Relaxed structures: Mg2YPd4Al

Films of Mg2YPd4Al with (10-10) faces were cut to different thicknesses. Each has the bulk's composition, and bare surfaces. Indices refer to the conventional cell of the ordered crystal (R-3m). The in-plane lattice was held at the bulk's, and all atoms relaxed.

Mg2YPd4Al (R-3m), relaxed in PBEsol:
{"group": "R-3m", "cell": {"a": 4.524, "c": 22.442}, "sites": [["Al", "3b", 0, 0, 0.5], ["Mg", "6c", 0, 0, 0.2469], ["Pd", "6c", 0, 0, 0.1296], ["Pd", "6c", 0, 0, 0.3879], ["Y", "3a", 0, 0, 0]]}

The (10-10) surface of Mg2YPd4Al (R-3m), 3.9 Å film, relaxed in r2SCAN:
24
Lattice="4.5395 0 0 0 22.7407 0 0 0 15.6122" pbc="T T F"
Y 2.27 7.384 6.131
Mg 2.27 13.024 6.158
Pd 2.27 10.341 6.381
Mg 2.27 1.746 6.53
Pd 2.27 4.672 6.792
Pd 2.27 16.536 7.007
Al 2.27 19.054 7.047
Pd 2.27 21.833 7.052
Pd 0 6.414 7.575
Mg 0 9.389 7.614
Pd 0 12.153 7.584
Al 0 3.79 7.806
Y 0 15.161 7.806
Pd 0 1.166 8.037
Pd 0 18.168 8.028
Mg 0 20.932 7.998
Pd 2.27 8.488 8.56
Al 2.27 11.267 8.566
Pd 2.27 13.785 8.605
Pd 2.27 2.908 8.82
Mg 2.27 5.834 9.082
Pd 2.27 19.98 9.232
Y 2.27 0.196 9.481
Mg 2.27 17.297 9.454

The (10-10) surface of Mg2YPd4Al (R-3m), 3.9 Å film, relaxed in PBEsol:
24
Lattice="4.5243 0 0 0 22.4422 0 0 0 15.6122" pbc="T T F"
Y 2.262 7.334 6.175
Mg 2.262 12.978 6.208
Mg 2.262 1.719 6.489
Pd 2.262 10.279 6.461
Pd 2.262 4.645 6.82
Pd 2.262 16.237 6.912
Al 2.262 18.743 6.965
Pd 2.262 21.529 7.016
Pd 0 6.361 7.601
Pd 0 12.033 7.628
Mg 0 9.293 7.655
Al 0 3.74 7.806
Y 0 14.961 7.806
Pd 0 1.12 8.011
Pd 0 17.89 7.984
Mg 0 20.63 7.958
Pd 2.262 8.394 8.596
Al 2.262 11.18 8.648
Pd 2.262 13.686 8.7
Pd 2.262 2.836 8.792
Mg 2.262 5.762 9.123
Pd 2.262 19.644 9.152
Y 2.262 0.147 9.437
Mg 2.262 16.945 9.405

The (10-10) surface of Mg2YPd4Al (R-3m), 5.2 Å film, relaxed in r2SCAN:
32
Lattice="4.5395 0 0 0 22.7407 0 0 0 16.9183" pbc="T T F"
Mg 2.27 12.92 6.175
Y 2.27 7.352 6.431
Pd 2.27 16.792 6.388
Pd 2.27 10.335 6.617
Mg 2.27 1.886 6.948
Al 2.27 19.237 6.939
Pd 2.27 4.606 7.118
Pd 2.27 21.918 7.102
Y 0 15.247 7.203
Mg 0 9.432 7.473
Pd 0 12.257 7.484
Pd 0 18.215 7.547
Pd 0 6.491 7.897
Mg 0 20.964 7.877
Al 0 3.812 8.023
Pd 0 1.165 8.269
Pd 2.27 13.995 8.649
Al 2.27 11.349 8.895
Pd 2.27 8.669 9.021
Mg 2.27 16.937 9.041
Pd 2.27 2.903 9.434
Mg 2.27 5.728 9.445
Pd 2.27 19.687 9.372
Y 2.27 22.654 9.715
Pd 0 10.555 9.8
Pd 0 15.983 9.816
Mg 0 13.274 9.971
Al 0 18.664 9.979
Pd 0 4.825 10.302
Y 0 7.808 10.487
Pd 0 21.109 10.53
Mg 0 2.24 10.743

The (10-10) surface of Mg2YPd4Al (R-3m), 5.2 Å film, relaxed in PBEsol:
32
Lattice="4.5243 0 0 0 22.4422 0 0 0 16.9183" pbc="T T F"
Mg 2.262 12.799 6.19
Y 2.262 7.271 6.432
Pd 2.262 16.504 6.427
Pd 2.262 10.225 6.658
Mg 2.262 1.861 6.889
Al 2.262 18.954 6.923
Pd 2.262 4.571 7.11
Pd 2.262 21.622 7.083
Y 0 15.022 7.248
Mg 0 9.287 7.474
Pd 0 12.089 7.528
Pd 0 17.934 7.575
Pd 0 6.419 7.902
Mg 0 20.687 7.852
Al 0 3.75 7.984
Pd 0 1.129 8.231
Pd 2.262 13.832 8.687
Al 2.262 11.212 8.934
Pd 2.262 8.543 9.017
Mg 2.262 16.717 9.066
Pd 2.262 19.47 9.343
Pd 2.262 2.872 9.39
Mg 2.262 5.674 9.445
Y 2.262 22.381 9.671
Pd 0 10.39 9.808
Pd 0 15.782 9.836
Mg 0 13.1 10.029
Al 0 18.45 9.995
Pd 0 4.736 10.26
Y 0 7.69 10.486
Pd 0 20.9 10.492
Mg 0 2.163 10.728

The (10-10) surface of Mg2YPd4Al (R-3m), 6.5 Å film, relaxed in r2SCAN:
40
Lattice="4.5395 0 0 0 22.7407 0 0 0 18.2244" pbc="T T F"
Mg 2.27 1.821 6.409
Y 2.27 7.497 6.49
Mg 2.27 13.045 6.49
Pd 2.27 16.536 6.533
Pd 2.27 21.636 6.63
Pd 2.27 4.641 6.84
Pd 2.27 10.418 6.86
Al 2.27 19.037 6.888
Y 0 15.255 7.598
Pd 0 1.189 7.721
Mg 0 20.901 7.688
Al 0 3.781 7.836
Pd 0 6.387 7.797
Mg 0 9.5 7.853
Pd 0 12.237 7.86
Pd 0 18.215 7.87
Pd 2.27 2.853 8.966
Pd 2.27 14.078 9.042
Mg 2.27 17.072 9.043
Y 2.27 0 9.112
Al 2.27 11.37 9.112
Mg 2.27 5.669 9.181
Pd 2.27 8.663 9.182
Pd 2.27 19.888 9.258
Pd 0 4.526 10.354
Pd 0 10.504 10.364
Mg 0 13.24 10.371
Pd 0 16.354 10.427
Al 0 18.96 10.389
Mg 0 1.84 10.536
Pd 0 21.552 10.503
Y 0 7.486 10.626
Al 2.27 3.703 11.336
Pd 2.27 12.323 11.364
Pd 2.27 18.1 11.385
Pd 2.27 1.105 11.594
Pd 2.27 6.205 11.691
Mg 2.27 9.695 11.734
Y 2.27 15.244 11.734
Mg 2.27 20.92 11.816

The (10-10) surface of Mg2YPd4Al (R-3m), 6.5 Å film, relaxed in PBEsol:
40
Lattice="4.5243 0 0 0 22.4422 0 0 0 18.2244" pbc="T T F"
Mg 2.262 1.782 6.398
Y 2.262 7.416 6.459
Mg 2.262 12.945 6.484
Pd 2.262 16.248 6.57
Pd 2.262 21.36 6.646
Pd 2.262 4.597 6.826
Pd 2.262 10.315 6.857
Al 2.262 18.76 6.904
Y 0 15.036 7.642
Pd 0 1.153 7.732
Mg 0 20.635 7.702
Al 0 3.736 7.815
Pd 0 6.332 7.772
Mg 0 9.36 7.817
Pd 0 12.082 7.878
Pd 0 17.951 7.905
Pd 2.262 2.827 8.951
Y 2.262 0 9.112
Pd 2.262 8.543 9.141
Al 2.262 11.221 9.112
Pd 2.262 13.899 9.084
Mg 2.262 16.811 9.071
Mg 2.262 5.631 9.154
Pd 2.262 19.615 9.273
Pd 0 4.492 10.319
Pd 0 10.36 10.346
Mg 0 13.082 10.408
Al 0 18.706 10.41
Mg 0 1.808 10.522
Pd 0 16.11 10.453
Pd 0 21.289 10.492
Y 0 7.406 10.582
Al 2.262 3.683 11.32
Pd 2.262 12.128 11.368
Pd 2.262 17.845 11.398
Pd 2.262 1.083 11.578
Pd 2.262 6.194 11.655
Mg 2.262 9.497 11.74
Y 2.262 15.026 11.766
Mg 2.262 20.661 11.827
